Relaxed structures: Mg6CuGa

In Mg6CuGa, one Mg atom in 24 (site 2 of 4) was replaced by Li or Mn. All runs used one cell of 32 atoms, in which the atoms and the lattice relaxed.

Mg6CuGa (Amm2), relaxed in r2SCAN (VASP):
{"group": "Amm2", "cell": {"a": 4.76, "b": 6.352, "c": 10.251}, "sites": [["Cu", "2b", 0.5, 0, 0.8334], ["Ga", "2b", 0.5, 0, 0.3383], ["Mg", "2a", 0, 0, 0.1665], ["Mg", "2a", 0, 0, 0.6679], ["Mg", "4d", 0, 0.2418, 0.9082], ["Mg", "4e", 0.5, 0.2495, 0.5888]]}

Mg6CuGa (Amm2), relaxed in PBEsol (VASP):
{"group": "Amm2", "cell": {"a": 4.768, "b": 6.344, "c": 10.247}, "sites": [["Cu", "2b", 0.5, 0, 0.8326], ["Ga", "2b", 0.5, 0, 0.3378], ["Mg", "2a", 0, 0, 0.1672], ["Mg", "2a", 0, 0, 0.6682], ["Mg", "4d", 0, 0.2415, 0.9086], ["Mg", "4e", 0.5, 0.2497, 0.5885]]}

Li substituting for Mg (site 2 of 4) in Mg6CuGa (Amm2), 1 in 24, relaxed in r2SCAN (VASP) (doubtful: the cells may differ in a second way, such as a distortion that only some of them made, so their differences needn't come from the stated change):
32
Lattice="-4.7505 6.4606 -0.0081 4.7505 6.4606 -0.0081 0 0.0134 -10.0672" pbc="T T T"
Mg -2.373 8.069 -9.361
Mg 2.373 8.069 -9.361
Mg -2.355 4.84 -8.914
Mg 2.355 4.84 -8.914
Mg 0 0.074 -8.36
Mg 0 3.121 -8.433
Mg 0 6.61 -8.408
Mg 0 9.666 -8.374
Cu -2.408 9.402 -6.765
Cu 2.408 9.402 -6.765
Ga -2.367 6.725 -6.644
Ga 2.367 6.725 -6.644
Mg 0 4.816 -6.129
Li 0 11.336 -6.111
Mg 0 1.705 -5.86
Mg 0 8.231 -5.866
Mg -2.415 4.795 -4.418
Mg 2.415 4.795 -4.418
Mg -2.376 8.049 -3.879
Mg 2.376 8.049 -3.879
Mg 0 3.345 -3.388
Mg 0 6.351 -3.418
Mg 0 9.804 -3.385
Mg 0 12.81 -3.413
Cu -2.379 6.186 -1.705
Cu 2.379 6.186 -1.705
Ga -2.377 3.495 -1.616
Ga 2.377 3.495 -1.616
Mg 0 1.569 -1.07
Mg 0 8.048 -1.075
Mg 0 4.944 -0.84
Mg 0 11.398 -0.834

Li substituting for Mg (site 2 of 4) in Mg6CuGa (Amm2), 1 in 24, relaxed in PBEsol (VASP) (doubtful: the cells may differ in a second way, such as a distortion that only some of them made, so their differences needn't come from the stated change):
32
Lattice="-4.7657 6.4488 -0.0056 4.7657 6.4488 -0.0056 0 0.0094 -10.06" pbc="T T T"
Mg -2.381 8.049 -9.36
Mg 2.381 8.049 -9.36
Mg -2.361 4.828 -8.904
Mg 2.361 4.828 -8.904
Mg 0 3.108 -8.426
Mg 0 6.596 -8.397
Mg 0 9.65 -8.358
Mg 0 0.063 -8.344
Cu -2.416 9.388 -6.764
Cu 2.416 9.388 -6.764
Ga -2.374 6.718 -6.639
Ga 2.374 6.718 -6.639
Mg 0 4.805 -6.12
Li 0 11.31 -6.083
Mg 0 1.698 -5.851
Mg 0 8.219 -5.854
Mg -2.423 4.777 -4.425
Mg 2.423 4.777 -4.425
Mg -2.384 8.029 -3.869
Mg 2.384 8.029 -3.869
Mg 0 3.335 -3.381
Mg 0 6.335 -3.414
Mg 0 9.784 -3.375
Mg 0 12.78 -3.409
Cu -2.387 6.172 -1.705
Cu 2.387 6.172 -1.705
Ga -2.384 3.495 -1.619
Ga 2.384 3.495 -1.619
Mg 0 1.563 -1.066
Mg 0 8.035 -1.067
Mg 0 4.936 -0.834
Mg 0 11.377 -0.825

Mn substituting for Mg (site 2 of 4) in Mg6CuGa (Amm2), 1 in 24, spin-polarized, relaxed in r2SCAN (VASP) (doubtful: the cells may differ in a second way, such as a distortion that only some of them made, so their differences needn't come from the stated change):
32
Lattice="-4.7485 6.3765 -0.0027 4.7485 6.3765 -0.0027 0 0.0056 -10.1294" pbc="T T T"
Mg -2.372 4.805 -9.387
Mg 2.372 4.805 -9.387
Mg -2.369 7.997 -9.014
Mg 2.369 7.997 -9.014
Mg 0 3.262 -8.439
Mg 0 6.312 -8.433
Mg 0 9.685 -8.407
Mg 0 12.669 -8.435
Cu -2.446 3.458 -6.728
Cu 2.446 3.458 -6.728
Ga -2.434 6.114 -6.685
Ga 2.434 6.114 -6.685
Mg 0 1.6 -6.08
Mg 0 8.068 -6.085
Mg 0 4.715 -5.918
Mn 0 11.14 -5.934
Mg -2.373 7.967 -4.292
Mg 2.373 7.967 -4.292
Mg -2.403 4.785 -4.044
Mg 2.403 4.785 -4.044
Mg 0 9.531 -3.453
Mg 0 0.037 -3.425
Mg 0 3.125 -3.393
Mg 0 6.43 -3.392
Cu -2.374 6.575 -1.706
Cu 2.374 6.575 -1.706
Ga -2.373 9.371 -1.638
Ga 2.373 9.371 -1.638
Mg 0 4.818 -1.019
Mg 0 11.187 -1.035
Mg 0 1.502 -0.859
Mg 0 7.913 -0.861

Mn substituting for Mg (site 2 of 4) in Mg6CuGa (Amm2), 1 in 24, spin-polarized, relaxed in PBEsol (VASP) (doubtful: the cells may differ in a second way, such as a distortion that only some of them made, so their differences needn't come from the stated change):
32
Lattice="-4.7479 6.386 -0.0045 4.7479 6.386 -0.0045 0 0.0085 -10.0647" pbc="T T T"
Mg -2.371 4.825 -9.351
Mg 2.371 4.825 -9.351
Mg -2.364 8.018 -8.911
Mg 2.364 8.018 -8.911
Mg 0 3.278 -8.39
Mg 0 6.319 -8.365
Mg 0 12.679 -8.379
Mg 0 9.738 -8.341
Cu -2.478 3.482 -6.66
Cu 2.478 3.482 -6.66
Ga -2.475 6.081 -6.628
Ga 2.475 6.081 -6.628
Mg 0 8.114 -6.055
Mg 0 1.597 -6.05
Mg 0 4.72 -5.877
Mn 0 11.186 -5.906
Mg -2.372 7.981 -4.28
Mg 2.372 7.981 -4.28
Mg -2.412 4.787 -4.014
Mg 2.412 4.787 -4.014
Mg 0 9.559 -3.47
Mg 0 0.03 -3.44
Mg 0 3.119 -3.376
Mg 0 6.451 -3.385
Cu -2.371 6.594 -1.706
Cu 2.371 6.594 -1.706
Ga -2.371 9.361 -1.631
Ga 2.371 9.361 -1.631
Mg 0 11.198 -1.052
Mg 0 4.827 -1.028
Mg 0 1.488 -0.852
Mg 0 7.929 -0.85
